Relaxed structures: W3MoS6Se2

Sheets with different numbers of (001) layers were taken from layered W3MoS6Se2, stacked as in the bulk. Indices refer to the conventional cell of the ordered crystal (Cm). On the hexagonal axes of the simpler crystal in which S and Se aren't told apart, (001) is of the type {0001}. Each sheet stands free in vacuum, and its atoms and in-plane lattice relaxed.

A sheet of W3MoS6Se2 (Cm), 1 layer, relaxed in PBE+D3(BJ) (GPAW):
12
Lattice="6.3717 0.0003 0 -3.1794 5.5218 0 0 0 16.2915" pbc="T T F"
Se 4.78 0.92 6.495
Se 0.008 3.679 6.493
S 1.593 0.92 6.665
S 3.19 3.683 6.665
W 3.169 0.004 8.226
Mo 1.608 2.754 8.223
W 4.77 2.774 8.226
W -3.163 5.513 8.226
S 1.592 0.921 9.799
S 4.78 0.92 9.769
S 0.005 3.681 9.77
S 3.189 3.683 9.799

A sheet of W3MoS6Se2 (Cm), 2 layers, relaxed in PBE+D3(BJ) (GPAW):
24
Lattice="6.3701 0.0001 0 -3.1787 5.5204 0 0 0 22.4298" pbc="T T F"
Se 4.78 0.92 6.475
Se 0.009 3.678 6.473
S 1.592 0.919 6.645
S 3.189 3.682 6.645
W 3.169 0.003 8.205
Mo 1.607 2.754 8.203
W 4.77 2.773 8.205
W -3.163 5.512 8.207
S 4.777 0.921 9.749
S 0.002 3.681 9.749
S 1.594 0.919 9.774
S 3.191 3.68 9.774
Se 6.365 0.003 12.661
Se 1.586 2.766 12.662
S 3.177 0.006 12.822
S 4.771 2.765 12.822
W -0.025 1.85 14.386
W 3.195 1.836 14.383
Mo -1.584 4.598 14.381
W 1.576 4.619 14.386
S 6.363 0.004 15.929
S 1.588 2.765 15.929
S 3.174 0.008 15.957
S 4.769 2.766 15.957
